Crystal record: HfMoO5 (Cm)

HfMoO5 was built from HfWO5 (Pm; itself made from Ta2O5 by substitution) by replacing W by Mo, then rearranging the Hf and Mo atoms into a pattern of space group Cm.

The geometry is from PBEsol (420 eV cutoff) under symmetry constraints. Single-point runs followed with the hybrid HSE06. Values from the machine-learned potential PET-MAD-S 1.6 follow a separate relaxation.

Computing times, on virtual CPUs of a shared Intel Xeon (Granite Rapids) server
Method | k-points | One run
PBEsol | 5×5×4 | 2.5 min on 1 CPU
r2SCAN | 5×5×4 | 95 s on 1 CPU
HSE06 | 3×3×2 | 3 min on 2 CPUs
PET-MAD-S 1.6 | n/a | under 1 s on 1 CPU
One run is the wall time to compute the 14-atom cell from scratch, at fixed geometry with those k-points, plus any analysis of its bands, orbitals and charges, which differs between methods.

An atom moved by 0.9 Å as the cell relaxed, so its bonds may not be those that it was built with.

data_HfMoO5
_symmetry_space_group_name_H-M 'Cm'
_symmetry_Int_Tables_number 8
_cell_length_a 7.774
_cell_length_b 7.641
_cell_length_c 6.97
_cell_angle_alpha 90
_cell_angle_beta 106.9
_cell_angle_gamma 90
loop_
_atom_site_label
_atom_site_fract_x
_atom_site_fract_y
_atom_site_fract_z
O1 0.4497 0.233 0.1992
O2 0.0863 0.269 0.7803
O3 0.6478 0 0.1194
O4 0.1776 0 0.1406
O5 0.3431 0 0.8463
O6 0.8432 0 0.8828
O7 0.9603 0 0.494
O8 0.4747 0 0.4994
Hf1 0.0583 0 0.7795
Mo1 0.5701 0 0.8318
Hf2 0.9298 0 0.2067
Mo2 0.4232 0 0.2405

At 0 K, PBEsol finds no imaginary vibration at the zone centre. In PBEsol another ordering, of space group C2/m, lies 34 meV/atom lower.

Band gap (eV): PBEsol gives 1.65, HSE06 gives 3.01
Formation energy (eV/atom): PBEsol gives −2.551
Volume per atom (Å³): PBEsol gives 14.15, PET-MAD-S 1.6 gives 14.36
Bulk modulus (GPa): PET-MAD-S 1.6 gives 110

In PBEsol the gap is indirect; the valence edge is mainly O p; the conduction edge is mainly Mo d.